Relaxed structures from a DFT study of Zr on La's site in La2O3 (P-3m1)

They can include metastable forms and reference structures, such as a clean host or a free molecule. Learned potentials proposed many of the starting structures, and made any amorphous part.

A periodic cell (La23O36Zr, charge +1), relaxed in r2SCAN:
60
Lattice="7.8705 0 -6.1266 -3.9353 6.8161 -6.1266 3.9353 6.8161 6.1266" pbc="T T T"
O 3.866 9.043 -8.42
O 1.895 5.713 -8.322
O 5.884 5.656 -8.289
La 3.826 4.618 -7.687
La 5.805 7.943 -7.626
La 1.936 7.991 -7.567
O 1.982 3.467 -6.16
O 3.892 6.868 -6.222
O 5.808 10.14 -6.199
O 7.918 6.685 -6.051
O -0.079 6.891 -6.067
O 7.797 0.482 -5.932
O 6.311 3.167 -5.914
La 3.937 2.266 -4.629
La 6.039 5.617 -4.603
La -1.986 5.745 -4.598
La 1.977 5.678 -4.626
La -0.067 9.059 -4.615
La 3.938 9.077 -4.577
La 7.901 9.072 -4.596
La 5.822 12.56 -4.619
Zr 7.704 2.174 -4.483
O 4.01 4.561 -4.054
O 7.97 4.269 -3.991
O -0.032 4.585 -4.022
O 5.935 7.925 -3.959
O 1.955 7.966 -3.966
O -2.191 8.087 -4.004
O 7.813 11.411 -4.039
O 5.995 1.205 -3.907
O 3.9 11.361 -3.934
O 0.014 2.309 -2.282
O 3.939 2.274 -2.236
O 1.996 5.672 -2.228
O 6.018 5.672 -2.214
O -0.047 9.002 -2.167
O 9.875 5.68 -2.107
O 3.949 9.074 -2.131
O 7.913 9.149 -2.13
O 1.896 12.529 -2.09
La 1.95 1.225 -1.487
La 0.057 4.517 -1.499
La 3.973 4.543 -1.54
La 7.908 4.466 -1.506
La 1.972 7.917 -1.519
La 5.937 7.943 -1.521
La 9.914 7.989 -1.487
La -0.005 11.244 -1.523
La 3.879 11.362 -1.494
O 5.933 3.381 -0.071
O 2.093 3.454 -0.146
O 3.979 6.741 -0.018
O 1.907 10.195 -0.038
O 7.924 6.862 0.1
La 1.987 5.632 1.524
La 5.876 5.704 1.538
La 3.932 9.104 1.473
O 1.977 7.928 2.141
O 5.905 7.971 2.134
O 3.954 4.49 2.206

A periodic cell (La23O36Zr, charge -1), relaxed in r2SCAN:
60
Lattice="7.8705 0 -6.1266 -3.9353 6.8161 -6.1266 3.9353 6.8161 6.1266" pbc="T T T"
O 1.939 5.768 -8.354
O 5.909 5.695 -8.339
O 3.869 9.011 -8.278
La 3.937 4.549 -7.654
La 5.897 7.995 -7.667
La 1.955 7.973 -7.594
O 5.706 3.569 -6.283
O 2.003 3.457 -6.161
O 2.063 10.213 -6.188
O 5.914 10.215 -6.218
O 7.828 6.73 -6.059
O -0.079 6.759 -6.112
O 3.902 6.831 -6.105
La -1.98 5.58 -4.668
La 5.856 5.721 -4.657
La 7.896 9.067 -4.651
La 5.981 12.612 -4.653
La 4.032 2.289 -4.588
La 1.96 5.642 -4.572
La 3.913 9.09 -4.627
La -0.123 9.056 -4.548
Zr 8.189 2.44 -4.287
O 6.19 1.344 -4.092
O 7.674 4.416 -3.992
O -2.149 7.828 -4.014
O 1.95 7.91 -3.95
O 5.884 7.98 -3.978
O 7.842 11.334 -3.971
O 4.009 11.375 -4.013
O 0.016 4.506 -3.936
O 3.943 4.559 -3.882
O -0.004 2.244 -2.207
O 5.957 5.707 -2.161
O 9.783 5.781 -2.218
O 0.084 8.97 -2.168
O 3.934 9.1 -2.19
O 7.887 9.073 -2.234
O 1.98 12.453 -2.247
O 3.917 2.285 -2.091
O 1.979 5.591 -2.05
La -0.091 11.322 -1.614
La 3.953 11.376 -1.557
La 1.907 1.062 -1.484
La -0.094 4.499 -1.469
La 7.96 4.466 -1.532
La 4.059 4.59 -1.483
La 2.013 7.901 -1.481
La 5.925 7.983 -1.524
La 9.85 7.982 -1.479
O 0.011 13.372 -0.175
O 4.053 6.857 -0.091
O 1.985 10.178 0.026
O 7.974 6.933 0.08
O 1.56 3.149 0.263
La 5.983 5.711 1.47
La 3.947 9.06 1.494
La 1.879 5.564 1.552
O 4 4.564 1.988
O 1.988 7.911 2.115
O 5.952 7.975 2.171

A periodic cell (La23O36Zr, atomic moments summing to 0.6 μB), relaxed in r2SCAN:
60
Lattice="7.8705 0 -6.1266 -3.9353 6.8161 -6.1266 3.9353 6.8161 6.1266" pbc="T T T"
O 5.908 5.687 -8.339
O 1.941 5.784 -8.349
O 3.936 9.065 -8.308
La 3.934 4.547 -7.648
La 5.898 7.942 -7.625
La 1.99 7.997 -7.612
O 5.745 3.554 -6.259
O 2.013 3.459 -6.155
O 2.059 10.198 -6.191
O 5.913 10.227 -6.205
O 7.815 6.731 -6.065
O -0.069 6.799 -6.086
O 3.926 6.845 -6.133
La -1.988 5.607 -4.659
La 4.023 2.29 -4.603
La 1.956 5.641 -4.576
La 5.882 5.697 -4.641
La -0.098 9.031 -4.57
La 3.919 9.091 -4.609
La 7.883 9.074 -4.635
La 5.978 12.597 -4.642
Zr 8.131 2.409 -4.321
O 6.226 1.357 -4.108
O 7.737 4.403 -3.957
O 0.005 4.51 -3.953
O -2.148 7.879 -3.973
O 5.884 7.969 -3.965
O 7.842 11.338 -3.961
O 3.997 11.379 -4.006
O 3.946 4.559 -3.896
O 1.946 7.919 -3.948
O -0.013 2.232 -2.228
O 5.952 5.703 -2.153
O 9.798 5.715 -2.236
O 0.029 8.988 -2.187
O 3.926 9.106 -2.173
O 7.888 9.067 -2.215
O 1.982 12.465 -2.248
O 3.937 2.276 -2.121
O 1.974 5.598 -2.061
La -0.042 11.335 -1.58
La 1.913 1.081 -1.498
La -0.086 4.483 -1.476
La 7.926 4.501 -1.485
La 4.044 4.584 -1.496
La 1.995 7.91 -1.493
La 5.914 7.984 -1.514
La 9.855 7.955 -1.497
La 3.956 11.387 -1.549
O 0.027 13.4 -0.161
O 4.011 6.84 -0.075
O 1.952 10.202 0.006
O 7.982 6.894 0.058
O 1.537 3.131 0.244
La 1.896 5.593 1.524
La 5.952 5.7 1.476
La 3.937 9.062 1.485
O 3.964 4.529 2.014
O 1.973 7.897 2.108
O 5.948 7.97 2.146

A periodic cell (La23O36Zr, charge +1), relaxed in r2SCAN:
60
Lattice="7.8705 0 -6.1266 -3.9353 6.8161 -6.1266 3.9353 6.8161 6.1266" pbc="T T T"
O 3.935 9.086 -8.478
O 5.877 5.631 -8.285
O 1.897 5.754 -8.341
La 3.824 4.623 -7.688
La 5.818 7.93 -7.636
La 1.993 8.034 -7.635
O 1.998 3.493 -6.176
O 3.891 6.907 -6.241
O 5.842 10.141 -6.239
O 7.901 6.709 -6.062
O -0.107 6.842 -6.059
O 7.832 0.451 -5.98
O 6.313 3.215 -5.98
La 3.972 2.274 -4.609
Zr 7.871 2.272 -4.597
La -1.989 5.709 -4.61
La 1.969 5.656 -4.622
La 6.034 5.656 -4.636
La -0.085 8.987 -4.632
La 3.934 9.087 -4.584
La 7.893 9.098 -4.626
La 5.858 12.619 -4.634
O 6.034 1.265 -3.961
O 7.918 4.363 -3.961
O -0.02 4.559 -4.017
O 4.023 4.579 -4.025
O 1.956 7.931 -3.959
O -2.147 7.997 -3.961
O 5.927 7.952 -3.962
O 3.924 11.379 -3.961
O 7.798 11.415 -4.025
O 0.001 2.274 -2.327
O 3.908 2.319 -2.156
O 2.012 5.607 -2.155
O 6.004 5.705 -2.216
O 9.892 5.683 -2.157
O -0.03 8.99 -2.21
O 7.913 9.158 -2.158
O 1.884 12.499 -2.155
O 3.935 9.088 -2.133
La 4.065 4.601 -1.562
La -0.014 11.225 -1.559
La 1.909 1.172 -1.491
La 0.001 4.477 -1.492
La 7.929 4.48 -1.509
La 1.972 7.899 -1.515
La 5.945 7.982 -1.517
La 9.9 7.986 -1.492
La 3.888 11.383 -1.519
O 6.003 3.398 -0.114
O 1.882 10.21 -0.05
O 3.995 6.748 -0.048
O 1.599 3.149 0.147
O 7.947 6.895 0.065
La 3.936 9.088 1.448
La 1.948 5.646 1.518
La 5.886 5.695 1.503
O 3.924 4.454 2.103
O 1.966 7.925 2.109
O 5.926 7.965 2.111

A periodic cell (La23O36Zr, charge +1), relaxed in r2SCAN:
60
Lattice="7.8705 0 -6.1266 -3.9353 6.8161 -6.1266 3.9353 6.8161 6.1266" pbc="T T T"
O 3.862 9.112 -8.385
O 1.919 5.708 -8.28
O 5.885 5.674 -8.283
La 3.845 4.585 -7.652
La 5.812 7.947 -7.631
La 1.933 7.978 -7.575
O 3.933 6.9 -6.185
O 5.822 10.185 -6.171
O 7.769 13.463 -6.23
O 7.861 6.744 -6.058
O -0.088 6.872 -6.104
O 6.382 3.127 -5.921
La 3.954 2.232 -4.646
La -2.032 5.685 -4.627
La 1.945 5.666 -4.634
La 5.984 5.687 -4.603
La -0.087 9.079 -4.637
La 3.921 9.073 -4.585
La 7.901 9.074 -4.581
La 5.888 12.506 -4.619
Zr 7.711 2.34 -4.38
O 3.993 4.534 -4.091
O -2.321 8.101 -4.144
O 7.905 4.336 -3.961
O -0.038 4.554 -4.013
O 1.926 7.956 -3.986
O 3.923 11.337 -3.952
O 6.069 1.195 -3.944
O 5.919 7.949 -3.93
O 7.827 11.351 -3.919
O 3.944 2.243 -2.255
O 0.035 2.258 -2.262
O 1.973 5.673 -2.239
O 5.964 5.687 -2.204
O 9.798 5.653 -2.233
O -0.094 8.984 -2.216
O 1.953 12.502 -2.192
O 3.908 9.061 -2.132
O 7.923 9.112 -2.079
La 3.944 4.532 -1.553
La 1.959 1.144 -1.515
La 0.041 4.484 -1.511
La 7.892 4.542 -1.466
La 1.921 7.923 -1.547
La 9.926 7.906 -1.493
La 5.914 7.958 -1.504
La -0.028 11.339 -1.524
La 3.885 11.352 -1.514
O 2.073 3.486 -0.139
O 5.866 3.375 -0.041
O 3.936 6.743 -0.007
O 5.902 10.24 -0.038
O 1.872 10.251 -0.004
O 7.957 6.792 0.054
La 1.99 5.654 1.478
La 5.883 5.665 1.509
La 3.936 9.082 1.471
O 1.979 7.936 2.138
O 5.925 7.952 2.103
O 3.938 4.503 2.167

A periodic cell (La47O72Zr, charge +1), relaxed in r2SCAN:
120
Lattice="-11.8058 -6.8161 0 0 -13.6322 0 -7.8705 0 12.2532" pbc="T T T"
O -7.874 -13.625 0.003
O -5.928 -10.201 0.017
O -1.955 -3.427 0.004
O -11.779 -13.719 0.066
O -3.894 -13.593 0.107
O -7.945 -6.757 0.064
O -11.876 -19.994 0.228
O -1.618 -10.493 0.233
La -9.842 -14.804 1.512
La -5.905 -14.765 1.515
La -11.806 -11.357 1.515
La -3.937 -11.379 1.531
La -7.894 -11.349 1.526
La -1.89 -8.015 1.507
La -9.859 -7.857 1.51
La -5.911 -7.946 1.514
La -3.937 -4.56 1.515
La -7.916 -4.522 1.503
La -1.992 -1.111 1.524
Zr -11.976 -18.268 1.67
O -11.747 -16.179 2.117
O -3.9 -9.095 2.116
O -11.805 -9.044 2.109
O -1.96 -5.729 2.144
O -10.054 -5.491 2.109
O -7.867 -15.898 2.183
O -9.848 -12.511 2.18
O -5.915 -12.478 2.182
O -1.881 -12.437 2.245
O -7.912 -9.055 2.162
O -5.924 -5.669 2.164
O -3.932 -2.278 2.163
O -11.881 -18.219 3.853
O -13.713 -14.805 3.901
O -9.872 -14.784 3.948
O -11.819 -11.334 3.944
O -5.889 -7.957 3.946
O -13.792 -7.946 3.94
O -9.849 -7.888 3.903
O -7.907 -4.561 3.932
O -3.928 -4.556 3.948
O -5.912 -14.759 3.956
O -3.943 -11.365 3.957
O -7.897 -11.341 3.985
La -11.794 -15.969 4.622
La -7.871 -15.908 4.62
La -13.771 -12.517 4.603
La -9.868 -12.509 4.615
La -5.92 -12.489 4.626
La -11.813 -9.065 4.605
La -7.887 -9.053 4.608
La -3.917 -9.084 4.604
La -5.915 -5.667 4.603
La -9.887 -5.645 4.612
La -3.952 -2.28 4.617
La -13.799 -19.326 4.693
O -13.724 -17.049 6.102
O -7.892 -13.666 6.135
O -15.685 -13.641 6.096
O -11.816 -13.623 6.136
O -13.791 -10.197 6.141
O -9.888 -10.156 6.13
O -5.883 -10.208 6.123
O -15.745 -6.828 6.135
O -11.816 -6.791 6.097
O -7.882 -6.806 6.118
O -9.904 -3.471 6.087
O -5.925 -3.419 6.095
La -15.753 -18.168 7.649
La -15.732 -11.348 7.641
La -7.868 -11.342 7.622
La -13.824 -7.95 7.65
La -5.886 -7.959 7.627
La -7.873 -4.597 7.635
La -13.741 -14.739 7.657
La -9.834 -14.735 7.671
La -11.8 -11.331 7.664
La -9.837 -7.979 7.673
La -11.8 -4.546 7.683
La -5.943 -1.12 7.666
O -15.704 -15.89 8.284
O -11.774 -15.893 8.333
O -13.757 -12.462 8.326
O -9.848 -12.479 8.285
O -5.905 -12.494 8.283
O -15.801 -9.077 8.327
O -11.849 -9.053 8.336
O -7.859 -9.071 8.285
O -13.774 -5.679 8.296
O -9.845 -5.721 8.34
O -5.884 -5.674 8.28
O -7.895 -2.324 8.308
O -7.852 -11.337 10.004
O -15.735 -18.171 10.063
O -17.688 -14.754 10.053
O -13.723 -14.729 10.113
O -15.738 -11.344 10.093
O -13.842 -7.936 10.108
O -7.871 -4.602 10.101
O -11.799 -4.545 10.117
O -9.791 -14.744 10.165
O -11.777 -11.31 10.168
O -9.838 -8.03 10.181
O -17.796 -7.912 10.169
La -15.721 -15.893 10.743
La -17.674 -12.52 10.748
La -11.901 -9.028 10.75
La -7.887 -2.377 10.737
La -17.724 -19.224 10.784
La -11.786 -15.904 10.771
La -13.768 -12.462 10.765
La -9.774 -12.443 10.795
La -15.814 -9.08 10.772
La -7.795 -9.124 10.78
La -9.857 -5.73 10.779
La -13.787 -5.647 10.758
O -17.598 -16.968 12.123
O -13.783 -17.037 12.247
O -17.723 -10.238 12.236
O -11.835 -6.821 12.23

A periodic cell (La47O72Zr, charge -1), relaxed in r2SCAN:
120
Lattice="-11.8058 -6.8161 0 0 -13.6322 0 -7.8705 0 12.2532" pbc="T T T"
O -3.856 -13.573 0.048
O -9.85 -10.246 0.033
O -3.965 -6.802 0.018
O -0.068 -6.865 0.057
O -7.969 -6.849 0.052
O -10.269 -17.277 0.298
La -5.864 -14.744 1.517
La -11.816 -11.38 1.522
La -7.859 -11.385 1.523
La -3.842 -11.333 1.505
La -9.863 -8.017 1.523
La -5.938 -7.951 1.518
La -2.04 -7.92 1.515
La -3.968 -4.515 1.514
La -1.906 -1.036 1.506
La -9.912 -14.868 1.581
La -8.009 -4.555 1.584
Zr -11.525 -17.999 1.866
O -1.675 -12.309 2.039
O -7.826 -15.878 2.068
O -5.943 -5.667 2.136
O -12 -16.006 2.167
O -9.841 -12.522 2.151
O -5.864 -12.477 2.17
O -11.838 -9.11 2.202
O -7.88 -9.116 2.197
O -3.974 -9.082 2.193
O -10.047 -5.782 2.172
O -1.998 -5.648 2.185
O -3.893 -2.242 2.162
O -3.911 -11.367 3.93
O -13.779 -7.892 3.934
O -11.885 -18.2 4.012
O -13.787 -14.752 3.99
O -5.931 -14.789 3.965
O -9.866 -14.669 3.971
O -11.817 -11.352 3.97
O -7.852 -11.363 3.977
O -5.916 -7.968 3.962
O -9.851 -7.948 4.008
O -7.815 -4.622 3.971
O -3.952 -4.527 3.956
La -13.786 -19.292 4.636
La -7.965 -15.958 4.551
La -11.773 -15.918 4.623
La -13.784 -12.486 4.624
La -9.841 -12.46 4.625
La -5.891 -12.511 4.611
La -11.832 -9.074 4.634
La -7.887 -9.078 4.637
La -3.935 -9.089 4.633
La -5.887 -5.706 4.625
La -9.861 -5.614 4.633
La -3.932 -2.262 4.606
O -9.847 -17.033 6.097
O -3.964 -13.624 6.134
O -13.8 -10.19 6.089
O -9.847 -10.213 6.135
O -3.944 -6.831 6.136
O -13.806 -17.046 6.155
O -11.82 -13.616 6.163
O -7.882 -13.627 6.155
O -5.87 -10.224 6.176
O -11.874 -6.778 6.163
O -7.846 -6.835 6.18
O -5.91 -3.462 6.17
La -13.765 -14.754 7.628
La -9.842 -14.756 7.637
La -15.776 -11.367 7.648
La -11.811 -11.358 7.643
La -9.849 -7.943 7.635
La -7.855 -4.571 7.649
La -5.934 -1.15 7.619
La -15.799 -18.164 7.71
La -7.886 -11.37 7.658
La -5.925 -7.986 7.706
La -13.808 -7.925 7.661
La -11.852 -4.553 7.654
O -11.815 -15.915 8.285
O -13.797 -12.479 8.286
O -9.854 -12.488 8.303
O -5.928 -12.513 8.333
O -15.752 -9.098 8.289
O -11.84 -9.073 8.277
O -7.895 -9.096 8.326
O -9.86 -5.66 8.276
O -7.893 -2.299 8.286
O -15.723 -15.887 8.365
O -5.9 -5.738 8.357
O -13.843 -5.648 8.357
O -17.717 -7.985 10.049
O -9.865 -7.92 10.047
O -9.863 -14.755 10.057
O -13.738 -14.739 10.09
O -15.77 -11.361 10.093
O -11.822 -11.368 10.06
O -7.911 -11.377 10.078
O -13.831 -7.913 10.104
O -11.836 -4.554 10.087
O -7.863 -4.605 10.095
O -15.835 -18.139 10.226
O -17.73 -14.853 10.22
La -11.78 -15.918 10.745
La -13.784 -12.456 10.747
La -15.77 -9.09 10.745
La -11.831 -9.08 10.738
La -9.859 -5.674 10.739
La -7.896 -2.289 10.739
La -17.812 -19.379 10.814
La -15.654 -15.845 10.78
La -17.711 -12.541 10.8
La -9.849 -12.489 10.789
La -7.981 -9.132 10.813
La -13.821 -5.651 10.801
O -10.03 -10.077 12.115
O -7.859 -0.229 12.124
O -13.725 -16.993 12.209
O -15.683 -13.604 12.214
O -13.787 -10.223 12.233
O -9.847 -3.413 12.204

A periodic cell (La23O36Zr, charge -1), relaxed in r2SCAN:
60
Lattice="7.8705 0 -6.1266 -3.9353 6.8161 -6.1266 3.9353 6.8161 6.1266" pbc="T T T"
O 1.897 5.691 -8.354
O 6.038 5.734 -8.397
La 3.987 4.613 -7.73
La 2.01 7.942 -7.707
La 5.807 7.92 -7.697
O 3.914 9.194 -7.238
O 5.693 3.522 -6.321
O 4.017 6.526 -6.146
O 0.003 6.875 -6.117
O 7.908 6.525 -6.009
O 6.118 10.464 -6.026
O 7.889 0.35 -5.88
La 3.903 2.324 -4.673
La 5.924 5.572 -4.684
La 2.001 5.693 -4.676
La 3.981 9.142 -4.73
La 7.886 9.094 -4.687
La 0.062 9.177 -4.669
La -1.908 5.767 -4.623
La 5.964 12.539 -4.602
Zr 7.887 1.918 -4.476
O 5.897 7.945 -4.114
O 2.034 8.006 -4.061
O 5.95 1.353 -4.044
O 0.018 4.54 -4.038
O 3.926 4.542 -3.954
O -1.978 8.175 -4.033
O 3.921 11.403 -4.015
O 7.972 11.368 -4.05
O 7.921 3.995 -3.882
O 1.953 5.74 -2.259
O 6.007 5.713 -2.286
O 7.856 9.09 -2.293
O 0 2.278 -2.233
O 3.983 2.264 -2.214
O 3.962 9.108 -2.22
O 9.827 5.725 -2.13
O 0.006 9.045 -2.131
O 1.934 12.561 -2.076
La 2.028 7.959 -1.57
La 5.921 7.969 -1.603
La 2.011 1.243 -1.506
La 0.051 4.523 -1.519
La 3.954 4.586 -1.536
La 9.82 8.05 -1.537
La -0.002 11.3 -1.486
La 3.913 11.363 -1.536
La 7.878 4.634 -1.421
O 2.192 3.561 -0.154
O 3.987 6.828 -0.072
O 2.006 10.182 -0.091
O 7.879 6.902 -0.043
O 5.898 10.215 -0.04
O 5.652 3.683 0.095
La 5.846 5.717 1.538
La 3.929 9.086 1.462
La 1.897 5.573 1.551
O 1.97 7.906 2.114
O 5.9 7.996 2.174
O 3.905 4.575 2.28

A periodic cell (La23O36Zr, charge +1), relaxed in HSE06:
60
Lattice="7.8705 0 -6.1266 -3.9353 6.8161 -6.1266 3.9353 6.8161 6.1266" pbc="T T T"
O 3.865 9.043 -8.428
O 1.89 5.714 -8.322
O 5.88 5.661 -8.288
La 3.819 4.622 -7.7
La 5.8 7.944 -7.638
La 1.934 7.995 -7.583
O 1.984 3.467 -6.157
O 3.891 6.873 -6.224
O 5.803 10.135 -6.202
O 7.916 6.684 -6.051
O -0.079 6.897 -6.071
O 7.797 0.485 -5.924
O 6.316 3.161 -5.906
La 3.938 2.268 -4.621
La 6.035 5.618 -4.595
La -1.985 5.744 -4.59
La 1.975 5.679 -4.622
La -0.068 9.06 -4.617
La 3.939 9.076 -4.575
La 7.906 9.075 -4.589
La 5.821 12.556 -4.612
Zr 7.702 2.17 -4.48
O 7.97 4.263 -3.994
O -0.032 4.586 -4.013
O 4.008 4.564 -4.049
O 5.939 7.929 -3.953
O 1.954 7.966 -3.966
O -2.195 8.09 -4.004
O 7.812 11.411 -4.037
O 6 1.204 -3.911
O 3.899 11.359 -3.93
O 0.018 2.312 -2.271
O 3.939 2.278 -2.235
O 1.994 5.672 -2.23
O 6.022 5.675 -2.215
O -0.052 8.996 -2.176
O 9.875 5.672 -2.111
O 3.947 9.071 -2.135
O 7.917 9.153 -2.13
O 1.89 12.527 -2.09
La 1.955 1.226 -1.49
La 0.059 4.522 -1.501
La 3.974 4.547 -1.544
La 7.911 4.462 -1.519
La 1.969 7.914 -1.53
La 5.941 7.946 -1.524
La 9.919 7.985 -1.484
La -0.007 11.234 -1.537
La 3.873 11.359 -1.5
O 2.111 3.466 -0.151
O 5.937 3.381 -0.072
O 3.978 6.736 -0.017
O 1.903 10.195 -0.04
O 7.924 6.857 0.1
La 1.988 5.633 1.527
La 5.876 5.705 1.544
La 3.932 9.103 1.491
O 1.977 7.926 2.148
O 5.907 7.969 2.141
O 3.952 4.488 2.203

A periodic cell (La23O36Zr, charge -1), relaxed in HSE06:
60
Lattice="7.8705 0 -6.1266 -3.9353 6.8161 -6.1266 3.9353 6.8161 6.1266" pbc="T T T"
O 1.936 5.776 -8.357
O 5.903 5.695 -8.34
O 3.872 9.005 -8.279
La 3.928 4.551 -7.67
La 5.904 7.997 -7.675
La 1.955 7.975 -7.592
O 5.691 3.571 -6.294
O 1.998 3.463 -6.164
O 2.062 10.214 -6.187
O 5.917 10.21 -6.221
O 7.833 6.729 -6.058
O -0.082 6.758 -6.112
O 3.897 6.821 -6.099
La -1.984 5.583 -4.663
La 5.866 5.716 -4.655
La 4.036 2.295 -4.585
La 1.951 5.64 -4.557
La 3.906 9.094 -4.617
La 7.896 9.058 -4.637
La 5.986 12.612 -4.647
La -0.122 9.061 -4.533
Zr 8.195 2.437 -4.278
O 6.186 1.341 -4.084
O 7.684 4.408 -3.994
O -2.147 7.832 -4.014
O 5.88 7.978 -3.981
O 7.842 11.329 -3.974
O 4.004 11.379 -4.017
O 0.009 4.505 -3.932
O 3.945 4.563 -3.89
O 1.95 7.905 -3.947
O -0.011 2.242 -2.196
O 5.969 5.712 -2.165
O 9.779 5.778 -2.215
O 0.091 8.969 -2.163
O 3.936 9.11 -2.194
O 7.881 9.074 -2.233
O 1.975 12.453 -2.249
O 3.921 2.286 -2.092
O 1.984 5.594 -2.043
La -0.095 11.317 -1.625
La 3.949 11.384 -1.57
La 1.903 1.062 -1.492
La -0.091 4.505 -1.474
La 7.965 4.456 -1.54
La 4.071 4.596 -1.502
La 2.025 7.906 -1.489
La 5.922 7.986 -1.538
La 9.84 7.979 -1.492
O 0.007 13.356 -0.185
O 4.061 6.866 -0.098
O 1.993 10.18 0.033
O 7.974 6.939 0.084
O 1.559 3.147 0.275
La 5.976 5.715 1.479
La 3.948 9.054 1.515
La 1.89 5.562 1.563
O 3.999 4.563 1.986
O 1.988 7.909 2.114
O 5.957 7.976 2.174

A periodic cell (La23O36Zr, net moment 1 μB), relaxed in HSE06:
60
Lattice="7.8705 0 -6.1266 -3.9353 6.8161 -6.1266 3.9353 6.8161 6.1266" pbc="T T T"
O 1.939 5.788 -8.352
O 5.904 5.692 -8.341
O 3.938 9.065 -8.306
La 3.93 4.548 -7.66
La 5.899 7.941 -7.628
La 1.992 7.996 -7.613
O 5.733 3.562 -6.267
O 2.012 3.463 -6.161
O 2.061 10.202 -6.195
O 5.915 10.224 -6.207
O 7.817 6.73 -6.065
O -0.075 6.801 -6.087
O 3.927 6.845 -6.132
La -1.99 5.608 -4.652
La 4.025 2.296 -4.601
La 1.946 5.637 -4.567
La 5.886 5.696 -4.636
La -0.086 9.024 -4.56
La 3.92 9.095 -4.6
La 7.882 9.071 -4.622
La 5.976 12.591 -4.637
Zr 8.126 2.407 -4.31
O 6.223 1.354 -4.098
O 7.745 4.4 -3.96
O 0 4.508 -3.953
O -2.151 7.887 -3.974
O 5.882 7.967 -3.966
O 7.842 11.337 -3.962
O 3.992 11.379 -4.006
O 3.946 4.562 -3.904
O 1.952 7.912 -3.945
O -0.018 2.23 -2.22
O 5.963 5.704 -2.155
O 9.803 5.713 -2.236
O 0.029 8.983 -2.188
O 3.929 9.111 -2.174
O 7.884 9.069 -2.214
O 1.975 12.463 -2.247
O 3.939 2.278 -2.122
O 1.973 5.599 -2.059
La -0.042 11.325 -1.584
La 3.953 11.39 -1.563
La 1.909 1.079 -1.507
La -0.09 4.485 -1.485
La 7.936 4.502 -1.491
La 4.049 4.592 -1.518
La 2.001 7.914 -1.5
La 5.916 7.985 -1.528
La 9.844 7.953 -1.506
O 0.022 13.385 -0.169
O 4.016 6.84 -0.078
O 1.951 10.204 0.007
O 7.986 6.895 0.06
O 1.531 3.127 0.259
La 1.906 5.606 1.534
La 5.95 5.703 1.489
La 3.943 9.058 1.5
O 3.963 4.523 2.016
O 1.975 7.902 2.11
O 5.954 7.97 2.148

A periodic cell (La23O36Zr, charge +1), relaxed in DD-RSH-CAM:
60
Lattice="7.8705 0 -6.1266 -3.9353 6.8161 -6.1266 3.9353 6.8161 6.1266" pbc="T T T"
O 3.862 9.042 -8.438
O 1.885 5.716 -8.327
O 5.876 5.663 -8.29
La 3.812 4.627 -7.707
La 5.794 7.945 -7.647
La 1.934 7.998 -7.589
O 1.984 3.471 -6.157
O 3.887 6.878 -6.23
O 5.797 10.13 -6.207
O -0.084 6.899 -6.07
O 7.795 0.505 -5.912
O 6.333 3.152 -5.892
La 3.938 2.271 -4.613
La 6.04 5.617 -4.589
La -1.988 5.744 -4.584
La 1.976 5.678 -4.619
La -0.07 9.058 -4.621
La 3.938 9.075 -4.574
La 7.91 9.073 -4.582
La 5.817 12.559 -4.609
Zr 7.697 2.168 -4.472
O 7.972 4.251 -3.992
O -0.034 4.587 -4.007
O 4.01 4.566 -4.046
O 1.954 7.965 -3.966
O -2.206 8.095 -4.003
O 7.807 11.411 -4.034
O 6.005 1.208 -3.909
O 5.941 7.93 -3.95
O 3.898 11.36 -3.928
O 0.02 2.313 -2.267
O 3.939 2.278 -2.237
O 1.994 5.672 -2.233
O 6.028 5.676 -2.217
O -0.055 8.992 -2.186
O 9.877 5.669 -2.113
O 3.946 9.069 -2.14
O 7.92 9.157 -2.129
O 1.886 12.524 -2.093
La 1.956 1.227 -1.491
La 0.059 4.524 -1.5
La 3.976 4.549 -1.547
La 7.914 4.458 -1.526
La 1.97 7.913 -1.539
La 5.942 7.947 -1.528
La 9.923 7.985 -1.479
La -0.008 11.224 -1.549
La 3.869 11.357 -1.507
O 2.126 3.474 -0.157
O 5.941 3.378 -0.078
O 3.98 6.732 -0.016
O 1.898 10.193 -0.041
O 0.049 6.678 0.078
O 7.927 6.861 0.104
La 1.988 5.631 1.53
La 5.876 5.706 1.548
La 3.932 9.102 1.502
O 5.907 7.969 2.147
O 3.953 4.485 2.201
O 1.979 7.926 2.155

A periodic cell (La23O36Zr, charge -1), relaxed in DD-RSH-CAM:
60
Lattice="7.8705 0 -6.1266 -3.9353 6.8161 -6.1266 3.9353 6.8161 6.1266" pbc="T T T"
O 1.934 5.779 -8.359
O 5.906 5.698 -8.339
O 3.877 9.007 -8.284
La 3.928 4.55 -7.676
La 5.906 8.003 -7.678
La 1.957 7.977 -7.61
O 5.667 3.586 -6.292
O 2 3.469 -6.164
O 2.066 10.211 -6.193
O 5.92 10.215 -6.231
O 7.824 6.717 -6.053
O -0.09 6.754 -6.112
O 3.892 6.822 -6.102
La -1.979 5.58 -4.653
La 4.041 2.296 -4.577
La 5.861 5.718 -4.648
La 3.905 9.097 -4.616
La 7.893 9.057 -4.63
La 5.991 12.62 -4.634
La 1.956 5.643 -4.55
La -0.126 9.062 -4.518
Zr 8.202 2.438 -4.266
O 6.19 1.346 -4.081
O 7.678 4.395 -3.992
O -2.156 7.834 -4.012
O 5.878 7.979 -3.985
O 7.846 11.328 -3.973
O 4.005 11.381 -4.022
O 0.014 4.506 -3.924
O 3.946 4.565 -3.884
O 1.954 7.905 -3.942
O 1.98 12.453 -2.255
O -0.009 2.242 -2.196
O 5.971 5.714 -2.168
O 9.771 5.786 -2.217
O 0.097 8.965 -2.156
O 3.932 9.109 -2.203
O 7.881 9.07 -2.239
O 3.919 2.287 -2.087
O 1.985 5.584 -2.038
La -0.099 11.324 -1.639
La 3.953 11.382 -1.58
La 1.897 1.054 -1.498
La -0.098 4.501 -1.477
La 7.966 4.453 -1.543
La 4.082 4.601 -1.513
La 2.029 7.895 -1.496
La 5.919 7.989 -1.548
La 9.841 7.985 -1.503
O 0.006 13.324 -0.186
O 4.074 6.873 -0.103
O 1.998 10.175 0.034
O 7.988 6.956 0.089
O 1.543 3.132 0.296
La 5.979 5.718 1.484
La 3.948 9.057 1.52
La 1.881 5.555 1.568
O 3.996 4.566 1.976
O 1.987 7.91 2.114
O 5.955 7.976 2.178
